Monoclinic MoMnCl5 from first principles

This crystal was modelled from MoMnF5 (C2/c) by replacing F by Cl.

Method
Structure relaxed by r2SCAN in the program VASP. Also run on that structure: G0W0@r2SCAN (VASP). Relaxed separately: PBEsol (GPAW).

Computing times, on virtual CPUs of a shared Intel Xeon server
Method | k-points | One run
r2SCAN (VASP) | 4×4×3 | not given
r2SCAN (GPAW) | 4×4×3 | 40 min on 8 CPUs
PBEsol (GPAW) | 4×4×3 | 4.2 min on 8 CPUs
HSE06 (VASP) | 3×3×2 | not given
G0W0@r2SCAN (VASP) | 2×2×2 | not given
PBEsol+DMFT (w2dynamics) | 6×6×4 | not given
One run is the wall time to compute the 14-atom cell from scratch, at fixed geometry with those k-points, plus any analysis of its bands, orbitals and charges, which differs between methods. DMFT's k-points and times are for primitive cells, which can have fewer atoms, and one run covers its bands and all the iterations of its loop.

An atom moved by 1.4 Å as the cell relaxed, so its bonds may not be those that it was built with. The cell's proportions changed by 41% as it relaxed. The G0W0@r2SCAN gap is rough, as its basis and k-mesh aren't fully converged. The formation energy's elemental references include antiferromagnetic fcc Mn. The spins were started antiparallel, and another order may lie lower.

Properties
Property | Method and value
Band gap (eV) | r2SCAN gives 1.50, G0W0@r2SCAN gives 3.12, PBEsol gives 0.64
Formation energy (eV/atom) | r2SCAN gives −1.285, PBEsol gives −0.893
Spin moment per atom (μB) | r2SCAN gives 0.29, PBEsol gives 0.29
Volume per atom (Å³) | r2SCAN gives 26.76, PBEsol gives 25.64
Harmonic-mean electron mass (m_e) | r2SCAN gives 1.241

In r2SCAN the valence edge is mainly Mo d; the conduction edge is mainly Mo d. Dynamical mean-field theory (PBEsol+DMFT in w2dynamics; U = 6.8 eV and J = 0.76 eV on Mn d; U = 3.7 eV and J = 0.53 eV on Mo d; a static U of 4 eV on Cl p) describes the paramagnet at 600 K. Such results depend on U and J, and a gap is typically 0.6 eV off. The paramagnet is an insulator, whose states are 74% Mn and Mo d just below the gap and 88% just above. It has a gap of about 1.8 eV and unscreened d moments of up to 4.8 μB.

Structure
data_MoMnCl5
_symmetry_space_group_name_H-M 'C2/c'
_symmetry_Int_Tables_number 15
_cell_length_a 9.523
_cell_length_b 9.558
_cell_length_c 9.495
_cell_angle_alpha 90
_cell_angle_beta 119.91
_cell_angle_gamma 90
loop_
_atom_site_label
_atom_site_fract_x
_atom_site_fract_y
_atom_site_fract_z
Cl1 0 0.0742 0.75
Cl2 0.0482 0.2485 0.4794
Cl3 0.2906 0.0462 0.1561
Mn1 0 0.3767 0.25
Mo1 0 0 0

Mn has 4 Cl at 2.34 to 2.37 Å; Mo has 6 Cl at 2.44 to 2.48 Å.